Relaxed structures: SnGe3Se3Te

Biaxial strain was applied to SnGe3Se3Te in the (001) plane. Positive strain is tensile. Indices refer to the conventional cell of the ordered crystal (Pm). The atoms and the rest of the lattice relaxed, so that the only stress is the imposed one.

SnGe3Se3Te (Pm), -1.2% biaxial strain in the (001) plane, relaxed in r2SCAN+rVV10 (VASP):
{"group": "Pm", "cell": {"a": 4.669, "b": 3.902, "c": 11.186, "beta": 90.53}, "sites": [["Ge", "1a", 0.8795, 0, 0.88], ["Ge", "1b", 0.1404, 0.5, 0.1053], ["Ge", "1b", 0.372, 0.5, 0.6328], ["Se", "1a", 0.0164, 0, 0.6574], ["Se", "1a", 0.494, 0, 0.1386], ["Se", "1b", 0.5218, 0.5, 0.852], ["Sn", "1a", 0.5638, 0, 0.3875], ["Te", "1b", 0.012, 0.5, 0.3463]]}

SnGe3Se3Te (Pm), -1.2% biaxial strain in the (001) plane, relaxed in rev-vdW-DF2 (VASP):
{"group": "Pm", "cell": {"a": 4.591, "b": 3.952, "c": 11.229, "beta": 90.52}, "sites": [["Ge", "1a", 0.8788, 0, 0.882], ["Ge", "1b", 0.1459, 0.5, 0.1011], ["Ge", "1b", 0.3712, 0.5, 0.6317], ["Se", "1a", 0.0036, 0, 0.6546], ["Se", "1a", 0.5087, 0, 0.1389], ["Se", "1b", 0.51, 0.5, 0.8547], ["Sn", "1a", 0.5624, 0, 0.3929], ["Te", "1b", 0.0193, 0.5, 0.3441]]}

SnGe3Se3Te (Pm), +1.2% biaxial strain in the (001) plane, relaxed in r2SCAN+rVV10 (VASP):
{"group": "Pm", "cell": {"a": 4.782, "b": 3.996, "c": 11.044, "beta": 90.55}, "sites": [["Ge", "1a", 0.8742, 0, 0.881], ["Ge", "1b", 0.141, 0.5, 0.1047], ["Ge", "1b", 0.3678, 0.5, 0.6322], ["Se", "1a", 0.0251, 0, 0.6587], ["Se", "1a", 0.4825, 0, 0.1375], ["Se", "1b", 0.5299, 0.5, 0.852], ["Sn", "1a", 0.5732, 0, 0.3857], ["Te", "1b", 0.0064, 0.5, 0.3482]]}

SnGe3Se3Te (Pm), +1.2% biaxial strain in the (001) plane, relaxed in rev-vdW-DF2 (VASP):
{"group": "Pm", "cell": {"a": 4.702, "b": 4.048, "c": 11.088, "beta": 90.54}, "sites": [["Ge", "1a", 0.8737, 0, 0.8827], ["Ge", "1b", 0.1461, 0.5, 0.1019], ["Ge", "1b", 0.366, 0.5, 0.6308], ["Se", "1a", 0.0123, 0, 0.6557], ["Se", "1a", 0.4971, 0, 0.1371], ["Se", "1b", 0.5188, 0.5, 0.8546], ["Sn", "1a", 0.571, 0, 0.3892], ["Te", "1b", 0.0149, 0.5, 0.348]]}

SnGe3Se3Te (Pm), +2.4% biaxial strain in the (001) plane, relaxed in r2SCAN+rVV10 (VASP):
{"group": "Pm", "cell": {"a": 4.839, "b": 4.044, "c": 10.956, "beta": 90.58}, "sites": [["Ge", "1a", 0.8722, 0, 0.882], ["Ge", "1b", 0.1421, 0.5, 0.1036], ["Ge", "1b", 0.3657, 0.5, 0.6319], ["Se", "1a", 0.0296, 0, 0.6595], ["Se", "1a", 0.4766, 0, 0.1371], ["Se", "1b", 0.5349, 0.5, 0.852], ["Sn", "1a", 0.5767, 0, 0.3856], ["Te", "1b", 0.002, 0.5, 0.3483]]}

SnGe3Se3Te (Pm), +2.4% biaxial strain in the (001) plane, relaxed in rev-vdW-DF2 (VASP):
{"group": "Pm", "cell": {"a": 4.758, "b": 4.096, "c": 11.011, "beta": 90.55}, "sites": [["Ge", "1a", 0.8713, 0, 0.8834], ["Ge", "1b", 0.1463, 0.5, 0.1015], ["Ge", "1b", 0.3639, 0.5, 0.6305], ["Se", "1a", 0.0173, 0, 0.6563], ["Se", "1a", 0.4907, 0, 0.1364], ["Se", "1b", 0.5237, 0.5, 0.8546], ["Sn", "1a", 0.5751, 0, 0.3883], ["Te", "1b", 0.0116, 0.5, 0.3489]]}

SnGe3Se3Te (Pm), +2.4% biaxial strain in the (001) plane, other dimensions held, relaxed in r2SCAN+rVV10 (VASP):
{"group": "Pm", "cell": {"a": 4.839, "b": 4.044, "c": 11.117, "beta": 90.54}, "sites": [["Ge", "1a", 0.8726, 0, 0.8792], ["Ge", "1b", 0.1412, 0.5, 0.1071], ["Ge", "1b", 0.3664, 0.5, 0.6339], ["Se", "1a", 0.0288, 0, 0.6596], ["Se", "1a", 0.4775, 0, 0.1377], ["Se", "1b", 0.5334, 0.5, 0.8512], ["Sn", "1a", 0.5765, 0, 0.3828], ["Te", "1b", 0.0036, 0.5, 0.3484]]}

SnGe3Se3Te (Pm), +2.4% biaxial strain in the (001) plane, other dimensions held, relaxed in rev-vdW-DF2 (VASP):
{"group": "Pm", "cell": {"a": 4.758, "b": 4.096, "c": 11.158, "beta": 90.55}, "sites": [["Ge", "1a", 0.871, 0, 0.8809], ["Ge", "1b", 0.1464, 0.5, 0.1042], ["Ge", "1b", 0.3643, 0.5, 0.6325], ["Se", "1a", 0.0158, 0, 0.6566], ["Se", "1a", 0.4924, 0, 0.1371], ["Se", "1b", 0.5215, 0.5, 0.8541], ["Sn", "1a", 0.5751, 0, 0.3861], ["Te", "1b", 0.0135, 0.5, 0.3486]]}
